Relaxed structures: Sc3GeN2

In Sc3GeN2 at 6 GPa, every Ge atom was replaced by Si, Ti or Sn. Each began in the structure of Sc3GeN2, and the atoms and the lattice relaxed at 6 GPa within its symmetry.

Sc3GeN2 (P63/mmc), at 6 GPa, relaxed in MS0 (VASP):
{"group": "P6_3/mmc", "cell": {"a": 3.19, "c": 18.538}, "sites": [["Ge", "2b", 0, 0, 0.25], ["N", "4f", "1/3", "2/3", 0.5713], ["Sc", "2a", 0, 0, 0], ["Sc", "4f", "1/3", "2/3", 0.1347]]}

Sc3SiN2 (P63/mmc), at 6 GPa, relaxed in r2SCAN (VASP):
{"group": "P6_3/mmc", "cell": {"a": 3.173, "c": 18.424}, "sites": [["N", "4f", "1/3", "2/3", 0.5716], ["Sc", "2a", 0, 0, 0], ["Sc", "4f", "1/3", "2/3", 0.1355], ["Si", "2b", 0, 0, 0.25]]}

Sc3SiN2 (P63/mmc), at 6 GPa, relaxed in PBEsol (VASP):
{"group": "P6_3/mmc", "cell": {"a": 3.138, "c": 18.37}, "sites": [["N", "4f", "1/3", "2/3", 0.5715], ["Sc", "2a", 0, 0, 0], ["Sc", "4f", "1/3", "2/3", 0.1347], ["Si", "2b", 0, 0, 0.25]]}

Sc3TiN2 (P63/mmc), at 6 GPa, relaxed in r2SCAN (VASP):
{"group": "P6_3/mmc", "cell": {"a": 3.116, "c": 20.314}, "sites": [["N", "4f", "1/3", "2/3", 0.565], ["Sc", "2a", 0, 0, 0], ["Sc", "4f", "1/3", "2/3", 0.1259], ["Ti", "2b", 0, 0, 0.25]]}

Sc3TiN2 (P63/mmc), at 6 GPa, relaxed in PBEsol (VASP):
{"group": "P6_3/mmc", "cell": {"a": 3.086, "c": 20.099}, "sites": [["N", "4f", "1/3", "2/3", 0.5655], ["Sc", "2a", 0, 0, 0], ["Sc", "4f", "1/3", "2/3", 0.1258], ["Ti", "2b", 0, 0, 0.25]]}

Sc3SnN2 (P63/mmc), at 6 GPa, relaxed in r2SCAN (VASP):
{"group": "P6_3/mmc", "cell": {"a": 3.222, "c": 19.337}, "sites": [["N", "4f", "1/3", "2/3", 0.5684], ["Sc", "2a", 0, 0, 0], ["Sc", "4f", "1/3", "2/3", 0.1265], ["Sn", "2b", 0, 0, 0.25]]}

Sc3SnN2 (P63/mmc), at 6 GPa, relaxed in PBEsol (VASP):
{"group": "P6_3/mmc", "cell": {"a": 3.19, "c": 19.226}, "sites": [["N", "4f", "1/3", "2/3", 0.5683], ["Sc", "2a", 0, 0, 0], ["Sc", "4f", "1/3", "2/3", 0.1261], ["Sn", "2b", 0, 0, 0.25]]}

Sc3SnN2 (P63/mmc), at 6 GPa, relaxed in MS0 (VASP):
{"group": "P6_3/mmc", "cell": {"a": 3.225, "c": 19.341}, "sites": [["N", "4f", "1/3", "2/3", 0.5682], ["Sc", "2a", 0, 0, 0], ["Sc", "4f", "1/3", "2/3", 0.1273], ["Sn", "2b", 0, 0, 0.25]]}
